Relaxed structures: TiNb2CN2

Films of TiNb2CN2 with (010) faces were cut to different thicknesses. Each has the bulk's composition, and bare surfaces. Indices refer to the conventional cell of the ordered crystal (Imm2). The in-plane lattice was held at the bulk's, and all atoms relaxed.

The (010) surface of TiNb2CN2 (Imm2), 4.3 Å film, relaxed in PBEsol (Quantum ESPRESSO):
12
Lattice="9.2981 0 0 0 3.0649 0 0 0 15.1691" pbc="T T F"
C 1.505 1.532 6.393
N 7.769 1.532 6.45
N 4.676 1.532 6.489
Ti 0.019 0 6.616
Nb 3.048 0 6.61
Nb 6.228 0 6.62
Nb 1.579 1.532 8.549
Ti 4.668 1.532 8.553
Nb 7.697 1.532 8.559
N 0.027 0 8.68
N 3.12 0 8.719
C 6.154 0 8.776

The (010) surface of TiNb2CN2 (Imm2), 6.5 Å film, relaxed in PBEsol (Quantum ESPRESSO):
18
Lattice="9.2981 0 0 0 3.0649 0 0 0 17.3381" pbc="T T F"
C 1.511 1.532 6.39
N 4.679 1.532 6.426
N 7.762 1.532 6.414
Ti 0.02 0 6.643
Nb 6.221 0 6.648
Nb 3.055 0 6.657
N -0.001 0 8.669
N 3.158 0 8.669
C 6.137 0 8.669
Nb 1.56 1.532 8.669
Ti 4.677 1.532 8.669
Nb 7.708 1.532 8.669
Ti 0.02 0 10.695
Nb 3.055 0 10.681
Nb 6.221 0 10.69
C 1.511 1.532 10.948
N 4.679 1.532 10.913
N 7.762 1.532 10.924

The (010) surface of TiNb2CN2 (Imm2), 8.7 Å film, relaxed in PBEsol (Quantum ESPRESSO):
24
Lattice="9.2981 0 0 0 3.0649 0 0 0 19.5072" pbc="T T F"
C 1.512 1.532 6.41
N 4.678 1.532 6.41
N 7.77 1.532 6.448
Ti 0.022 0 6.626
Nb 3.057 0 6.611
Nb 6.219 0 6.602
Ti 4.671 1.532 8.599
N 3.164 0 8.66
C 6.136 0 8.653
N 9.294 0 8.675
Nb 1.562 1.532 8.686
Nb 7.705 1.532 8.657
Nb 3.055 0 10.85
Nb 6.211 0 10.821
N 4.645 1.532 10.832
N 7.813 1.532 10.847
Ti 0.021 0 10.908
C 1.487 1.532 10.854
Nb 1.57 1.532 12.905
Ti 4.671 1.532 12.881
Nb 7.706 1.532 12.897
N 0.029 0 13.097
N 3.121 0 13.06
C 6.161 0 13.097
